Computed properties of BaSnSeO6 (P312)

BaSnSeO6 was derived from CaGeSeO6 (P312) by replacing Ge by Sn, then replacing Ca by Ba.

r2SCAN: meta-GGA DFT (our DFT code), gave the structure
HSE06: hybrid DFT (VASP), at the r2SCAN geometry
PBEsol: plane-wave DFT (our DFT code), relaxed for itself
SevenNet-0+D3(BJ): machine-learned potential, relaxed for itself

Computing times, on virtual CPUs of a shared AMD EPYC server
Method | k-points | One run
r2SCAN (our DFT code) | 6×6×6 | 62 s on 1 CPU
PBEsol (our DFT code) | 6×6×6 | 31 s on 1 CPU
r2SCAN+D3(BJ) (our DFT code) | 6×6×6 | 35 s on 1 CPU
MVS (VASP) | 6×6×6 | not given
r2SCANh (VASP) | 4×4×3 | not given
HSE06 (VASP) | 4×4×3 | not given
SevenNet-0+D3(BJ) | n/a | under 1 s on 1 CPU
One run is the wall time to compute the 9-atom cell from scratch, at fixed geometry with those k-points, plus any analysis of its bands, orbitals and charges, which differs between methods.

Property | Method and value
Band gap (eV) | r2SCAN gives 3.04, HSE06 gives 4.20, PBEsol gives 2.42
Formation energy (eV/atom) | r2SCAN gives −1.681, PBEsol gives −1.629, SevenNet-0+D3(BJ) gives −1.679
Volume per atom (Å³) | r2SCAN gives 14.91, PBEsol gives 14.81, SevenNet-0+D3(BJ) gives 15.20
Mean static permittivity | r2SCAN gives 10.3, PBEsol gives 11.2
Bulk modulus (GPa) | PBEsol gives 97, SevenNet-0+D3(BJ) gives 91
Harmonic-mean electron mass (m_e) | r2SCAN gives 0.517, PBEsol gives 0.508
Long-wavelength refractive index | r2SCAN gives 1.83, PBEsol gives 1.91
Shear modulus (GPa) | PBEsol gives 42, SevenNet-0+D3(BJ) gives 38

In r2SCAN the gap is indirect; the valence edge is mainly O p.

At 0 K, r2SCAN finds no imaginary vibration at the zone centre.

The crystal is trigonal, P312 (No. 149), with a = 5.187 Å, c = 5.760 Å. Its sites are O 6l (0.6362, 0.0357, 0.315); Ba 1a (0, 0, 0); Sn 1d (1/3, 2/3, 1/2); Se 1f (2/3, 1/3, 1/2). Ba has 6 O at 2.69 Å; Sn has 6 O at 2.06 Å; Se has 6 O at 1.82 Å.